Relaxed structures: Co3PdNi4

In Co3PdNi4, every Co atom was replaced by Mn, Ir or Pt. Each began in the structure of Co3PdNi4, and the atoms and the lattice relaxed within its symmetry.

Mn3PdNi4 (Pmm2), spin-polarized, not the ground state, relaxed in r2SCAN (doubtful):
{"group": "Pmm2", "cell": {"a": 2.71, "b": 3.534, "c": 10.596}, "sites": [["Mn", "1a", 0, 0, 0.002], ["Mn", "1d", 0.5, 0.5, 0.3847], ["Mn", "1d", 0.5, 0.5, 0.846], ["Ni", "1a", 0, 0, 0.2682], ["Ni", "1a", 0, 0, 0.5115], ["Ni", "1a", 0, 0, 0.7426], ["Ni", "1d", 0.5, 0.5, 0.6179], ["Pd", "1d", 0.5, 0.5, 0.127]]}

Ir3PdNi4 (Pmm2), relaxed in r2SCAN:
{"group": "Pmm2", "cell": {"a": 2.659, "b": 3.625, "c": 10.433}, "sites": [["Ir", "1a", 0, 0, 0.9865], ["Ir", "1d", 0.5, 0.5, 0.3887], ["Ir", "1d", 0.5, 0.5, 0.8592], ["Ni", "1a", 0, 0, 0.267], ["Ni", "1a", 0, 0, 0.5052], ["Ni", "1a", 0, 0, 0.7372], ["Ni", "1d", 0.5, 0.5, 0.6229], ["Pd", "1d", 0.5, 0.5, 0.1331]]}

Pt3PdNi4 (Pmm2), spin-polarized, relaxed in r2SCAN:
{"group": "Pmm2", "cell": {"a": 2.679, "b": 3.619, "c": 10.834}, "sites": [["Ni", "1a", 0, 0, 0.2643], ["Ni", "1a", 0, 0, 0.5093], ["Ni", "1a", 0, 0, 0.7321], ["Ni", "1d", 0.5, 0.5, 0.62], ["Pd", "1d", 0.5, 0.5, 0.1383], ["Pt", "1a", 0, 0, 0.9962], ["Pt", "1d", 0.5, 0.5, 0.3886], ["Pt", "1d", 0.5, 0.5, 0.8512]]}

Ir3PdNi4 (Pmm2), held on the lattice of Co3PdNi4, relaxed in PBEsol:
{"group": "Pmm2", "cell": {"a": 2.507, "b": 3.475, "c": 10.096}, "sites": [["Ir", "1a", 0, 0, 0.9912], ["Ir", "1d", 0.5, 0.5, 0.388], ["Ir", "1d", 0.5, 0.5, 0.8577], ["Ni", "1a", 0, 0, 0.2642], ["Ni", "1a", 0, 0, 0.5068], ["Ni", "1a", 0, 0, 0.7351], ["Ni", "1d", 0.5, 0.5, 0.6222], ["Pd", "1d", 0.5, 0.5, 0.1349]]}

Ir3PdNi4 (Pmm2), held on the lattice of Co3PdNi4, relaxed in r2SCAN:
{"group": "Pmm2", "cell": {"a": 2.518, "b": 3.509, "c": 10.16}, "sites": [["Ir", "1a", 0, 0, 0.9903], ["Ir", "1d", 0.5, 0.5, 0.3885], ["Ir", "1d", 0.5, 0.5, 0.8573], ["Ni", "1a", 0, 0, 0.265], ["Ni", "1a", 0, 0, 0.507], ["Ni", "1a", 0, 0, 0.7348], ["Ni", "1d", 0.5, 0.5, 0.6221], ["Pd", "1d", 0.5, 0.5, 0.135]]}
